Computed properties of Sr3Sc3Ge2NbO14 (P321)

This crystal was modelled from Sr3Ga3Ge2NbO14 (P321) by replacing Ga by Sc.

VASP relaxed the cell in HSE06, with PBE PAW potentials (O, Sc_sv, Ge_d, Sr_sv, Nb_sv), a 520 eV cutoff, Gaussian smearing of 0.02 eV, 25% exact exchange screened at 0.2 1/Å, and energies, forces and stresses corrected to twice the k-points along each axis by r2SCAN's change. A copy was also relaxed with r2SCAN (VASP) and the machine-learned potential MACE-MPA-0.

Computing times, on virtual CPUs of a shared Intel Xeon server
Method | k-points | One run
HSE06 (VASP) | 2×2×3 | 19 min on 16 CPUs
r2SCAN (VASP) | 3×3×4 | 4.1 min on 4 CPUs
MACE-MPA-0 | n/a | under 1 s on 1 CPU
One run is the wall time to compute the 23-atom cell from scratch, at fixed geometry with those k-points, plus any analysis of its bands, orbitals and charges, which differs between methods. Semilocal runs correct the energies, forces and stresses of HSE06 (VASP) for a coarse k-mesh, and a single run's time leaves them out.

The HSE06 k-mesh is coarse, which can put its gap about 0.05 eV off.

The crystal is trigonal (P321). Its primitive cell in extended XYZ format, in Å:
23
Lattice="8.4826 0 0 -4.2413 7.3462 0 0 0 5.2839" pbc="T T T"
O 0 4.897 4.126
O 4.241 2.449 1.158
O -0.475 1.445 4.019
O 3.227 6.212 4.019
O -2.752 7.035 4.019
O 1.489 0.311 1.265
O 3.766 5.901 1.265
O 7.469 1.134 1.265
O -1.608 5.023 1.683
O 0.695 3.442 1.683
O 0.913 6.227 1.683
O 5.154 1.119 3.601
O 2.634 2.323 3.601
O 4.936 3.904 3.601
Sc 6.542 0 2.642
Sc -3.271 5.665 2.642
Sc 0.97 1.681 2.642
Ge 0 4.897 2.397
Ge 4.241 2.449 2.887
Sr 3.62 0 0
Sr -1.81 3.135 0
Sr 2.431 4.211 0
Nb 0 0 0

Property | HSE06 | r2SCAN | MACE-MPA-0
Band gap (eV) | 5.63 | 4.36 | n/a
Formation energy (eV/atom) | −3.013 | −3.131 | −2.999
Volume per atom (Å³) | 14.32 | 14.33 | 14.78
Bulk modulus (GPa) | n/a | n/a | 91

In HSE06 the gap is direct; the valence edge is mainly O p; the conduction edge is mainly Nb d.

At 0 K, MACE-MPA-0 finds no imaginary vibration in a supercell of 46 atoms.